Relaxed structures: CdAs2

In CdAs2, one Cd atom in 8 was replaced by Nb, Ru or Ta. All runs used one cell of 24 atoms, in which the atoms and the lattice relaxed.

Nb substituting for Cd in CdAs2 (I4122), 1 in 8, spin-polarized, relaxed in r2SCAN:
{"group": "I222", "cell": {"a": 9.258, "b": 11.377, "c": 11.386}, "sites": [["As", "8k", 0.063, 0.0936, 0.3505], ["As", "8k", 0.0634, 0.4061, 0.1652], ["As", "8k", 0.1759, 0.0922, 0.1525], ["As", "8k", 0.1967, 0.4035, 0.353], ["Cd", "2b", 0, 0.5, 0.5], ["Cd", "4f", 0.2408, 0.5, 0], ["Cd", "8k", 0.1266, 0.2518, 0.7357], ["Nb", "2a", 0, 0, 0]]}

Nb substituting for Cd in CdAs2 (I4122), 1 in 8, spin-polarized, relaxed in PBEsol:
{"group": "I222", "cell": {"a": 9.153, "b": 11.219, "c": 11.23}, "sites": [["As", "8k", 0.0638, 0.3569, 0.9048], ["As", "8k", 0.064, 0.1691, 0.5955], ["As", "8k", 0.1716, 0.1527, 0.9045], ["As", "8k", 0.2031, 0.3597, 0.5981], ["Cd", "2b", 0, 0.5, 0.5], ["Cd", "4f", 0.2325, 0, 0.5], ["Cd", "8k", 0.1269, 0.2686, 0.251], ["Nb", "2a", 0, 0, 0]]}

Ru substituting for Cd in CdAs2 (I4122), 1 in 8, spin-polarized, relaxed in r2SCAN:
{"group": "I222", "cell": {"a": 9.294, "b": 11.26, "c": 11.36}, "sites": [["As", "8k", 0.0592, 0.159, 0.5956], ["As", "8k", 0.0628, 0.3446, 0.9068], ["As", "8k", 0.1744, 0.146, 0.9179], ["As", "8k", 0.1891, 0.3479, 0.6025], ["Cd", "2b", 0, 0.5, 0.5], ["Cd", "4f", 0.246, 0, 0.5], ["Cd", "8k", 0.1307, 0.2637, 0.2551], ["Ru", "2a", 0, 0, 0]]}

Ru substituting for Cd in CdAs2 (I4122), 1 in 8, spin-polarized, relaxed in PBEsol (doubtful):
{"group": "I222", "cell": {"a": 9.049, "b": 11.17, "c": 11.239}, "sites": [["As", "8k", 0.06, 0.1678, 0.5973], ["As", "8k", 0.0646, 0.3538, 0.9056], ["As", "8k", 0.1616, 0.1457, 0.9109], ["As", "8k", 0.2021, 0.3574, 0.6024], ["Cd", "2b", 0, 0.5, 0.5], ["Cd", "4f", 0.2319, 0, 0.5], ["Cd", "8k", 0.1319, 0.2756, 0.2539], ["Ru", "2a", 0, 0, 0]]}

Ta substituting for Cd in CdAs2 (I4122), 1 in 8, spin-polarized, relaxed in r2SCAN:
{"group": "I222", "cell": {"a": 9.247, "b": 11.393, "c": 11.404}, "sites": [["As", "8k", 0.0629, 0.35, 0.9065], ["As", "8k", 0.0633, 0.1652, 0.5938], ["As", "8k", 0.1752, 0.1513, 0.9095], ["As", "8k", 0.1958, 0.3531, 0.5978], ["Cd", "2b", 0, 0.5, 0.5], ["Cd", "4f", 0.2413, 0, 0.5], ["Cd", "8k", 0.127, 0.2635, 0.2521], ["Ta", "2a", 0, 0, 0]]}

Ta substituting for Cd in CdAs2 (I4122), 1 in 8, spin-polarized, relaxed in PBEsol:
{"group": "I222", "cell": {"a": 9.109, "b": 11.241, "c": 11.265}, "sites": [["As", "8k", 0.0639, 0.3587, 0.905], ["As", "8k", 0.0645, 0.1718, 0.5951], ["As", "8k", 0.1688, 0.1529, 0.9045], ["As", "8k", 0.2057, 0.3619, 0.5985], ["Cd", "2b", 0, 0.5, 0.5], ["Cd", "4f", 0.2294, 0, 0.5], ["Cd", "8k", 0.1271, 0.2698, 0.2508], ["Ta", "2a", 0, 0, 0]]}
